Crystal record: YScBN3 (Imm2)

YScBN3 was modelled from YScGaN3 (Imm2; itself made from ScN by substitution) by replacing Ga by B.

Method
PBEsol: plane-wave DFT (Quantum ESPRESSO), gave the structure
PET-OMat-S: machine-learned potential, relaxed for itself
r2SCAN: meta-GGA DFT (VASP), at the PBEsol geometry

Computing times, on virtual CPUs of a shared server
Method | k-points | One run
PBEsol (Quantum ESPRESSO) | 8×8×8 | 3.1 min on 2 CPUs
r2SCAN (VASP) | 8×8×8 | not given
PET-OMat-S | n/a | under 1 s on 1 CPU
One run is the wall time to compute the 6-atom cell from scratch, at fixed geometry with those k-points, plus any analysis of its bands, orbitals and charges, which differs between methods.

The cell's proportions changed by 55% as it relaxed. A machine-learned potential finds that this structure, once disturbed, distorts and gains at least 452 meV per atom.

Structure
The crystal is orthorhombic (Imm2). Its primitive cell in POSCAR format:
YScBN3
1.0
-3.1177 0 0
0 3.758 0
1.5589 -1.879 -5.9294
N Sc B Y
3 1 1 1
Direct
0.0204 0.5204 0.0409
0.586 0.086 0.1721
0.2842 0.7842 0.5683
0.6673 0.6673 0.3345
0.0532 0.0532 0.1065
0.3889 0.3889 0.7777

Y has 4 N at 2.21 to 2.25 Å; Sc has 6 N at 2.09 to 2.34 Å; B has 4 N at 1.61 to 1.92 Å.

Stability
At 0 K, PET-OMat-S finds it unstable, with imaginary vibration at the zone centre (down to 748i cm⁻¹).

Properties
Band gap (eV): PBEsol gives 0.78, r2SCAN gives 1.07
Formation energy (eV/atom): PBEsol gives −0.949, PET-OMat-S gives −0.835
Volume per atom (Å³): PBEsol gives 11.58, PET-OMat-S gives 11.95

In PBEsol the gap is nearly direct; the valence edge is mainly N p; the conduction edge is mainly Y d, Sc d and B s.